Relaxed structures: Ag2GeS3

In Ag2GeS3, a fraction x of the Ge atoms was replaced by C. Every composition used one cell of 12 atoms with 2 of these sites, and the atoms and the lattice relaxed.

Ag2GeS3 (Cmc21), relaxed in PBE:
{"group": "Cmc2_1", "cell": {"a": 11.971, "b": 7.047, "c": 6.541}, "sites": [["Ag", "8b", 0.1579, 0.1548, 0.49], ["Ge", "4a", 0, 0.3384, 0.96], ["S", "4a", 0, 0.3568, 0.3244], ["S", "8b", 0.1562, 0.1903, 0.8763]]}

Ag4GeCS6 (Cm), relaxed in r2SCAN:
{"group": "Cm", "cell": {"a": 6.931, "b": 11.441, "c": 6.812, "beta": 91.33}, "sites": [["Ag", "4b", 0.1253, 0.1431, 0.5088], ["Ag", "4b", 0.4362, 0.3689, 0.9318], ["C", "2a", 0.3303, 0, 0.1544], ["Ge", "2a", 0.1154, 0.5, 0.5399], ["S", "2a", 0.0823, 0.5, 0.1983], ["S", "2a", 0.3418, 0, 0.6819], ["S", "4b", 0.2218, 0.1335, 0.1423], ["S", "4b", 0.2819, 0.3396, 0.6129]]}

Ag2CS3 (Cmc21), relaxed in r2SCAN:
{"group": "Cmc2_1", "cell": {"a": 10.801, "b": 5.744, "c": 7.563}, "sites": [["Ag", "8b", 0.1828, 0.2943, 0.5045], ["C", "4a", 0, 0.2184, 0.1183], ["S", "4a", 0, 0.4342, 0.9661], ["S", "8b", 0.1361, 0.0956, 0.1948]]}
